Relaxed structures: ScGa3Al2N6

The amount of Sn in ScGa3Al2N6 was varied, by putting it in place of one Al atom (site 2 of 2) in cells of 36 and 24 atoms. In each cell the atoms and the lattice relaxed.

ScGa3Al2N6 (P3m1), relaxed in PBE (VASP):
{"group": "P3m1", "cell": {"a": 3.23, "c": 15.744}, "sites": [["Al", "1b", "1/3", "2/3", 0.3303], ["Al", "1c", "2/3", "1/3", 0.8406], ["Ga", "1b", "1/3", "2/3", 0.0025], ["Ga", "1c", "2/3", "1/3", 0.1688], ["Ga", "1c", "2/3", "1/3", 0.4924], ["N", "1b", "1/3", "2/3", 0.1286], ["N", "1b", "1/3", "2/3", 0.4517], ["N", "1b", "1/3", "2/3", 0.8039], ["N", "1c", "2/3", "1/3", 0.2952], ["N", "1c", "2/3", "1/3", 0.6172], ["N", "1c", "2/3", "1/3", 0.962], ["Sc", "1b", "1/3", "2/3", 0.6669]]}

Sn substituting for Al (site 2 of 2) in ScGa3Al2N6 (P3m1), 16.7% Sn, spin-polarized, relaxed in PBE (VASP):
{"group": "P31m", "cell": {"a": 5.644, "c": 15.919}, "sites": [["Al", "2b", "1/3", "2/3", 0.1583], ["Al", "3c", 0, 0.3323, 0.6694], ["Ga", "1a", 0, 0, 0.5082], ["Ga", "1a", 0, 0, 0.8301], ["Ga", "2b", "1/3", "2/3", 0.5102], ["Ga", "2b", "1/3", "2/3", 0.8282], ["Ga", "3c", 0, 0.3398, 0.9928], ["N", "1a", 0, 0, 0.0274], ["N", "1a", 0, 0, 0.3835], ["N", "1a", 0, 0, 0.7051], ["N", "2b", "1/3", "2/3", 0.0368], ["N", "2b", "1/3", "2/3", 0.3875], ["N", "2b", "1/3", "2/3", 0.7038], ["N", "3c", 0, 0.332, 0.5496], ["N", "3c", 0, 0.3354, 0.8688], ["N", "3c", 0, 0.3657, 0.1994], ["Sc", "3c", 0, 0.3379, 0.3383], ["Sn", "1a", 0, 0, 0.1615]]}

Sn substituting for Al (site 2 of 2) in ScGa3Al2N6 (P3m1), 25% Sn, spin-polarized, relaxed in PBE (VASP):
24
Lattice="3.2566 0 0 -1.6283 2.8203 0 0 0 32.2834" pbc="T T T"
N 0 1.88 1.947
Ga 1.628 0.94 2.569
N 1.628 0.94 4.56
Al 0 1.88 5.104
N 0 1.88 7.017
Ga 1.628 0.94 7.648
N 1.628 0.94 9.613
Sc 0 1.88 10.379
N 0 1.88 12.549
Sn 1.628 0.94 13.616
N 1.628 0.94 15.961
Ga 0 1.88 16.568
N 0 1.88 18.557
Ga 1.628 0.94 19.18
N 1.628 0.94 21.169
Al 0 1.88 21.714
N 0 1.88 23.625
Ga 1.628 0.94 24.256
N 1.628 0.94 26.221
Sc 0 1.88 26.981
N 0 1.88 29.135
Al 1.628 0.94 29.705
N 1.628 0.94 31.617
Ga 0 1.88 32.243
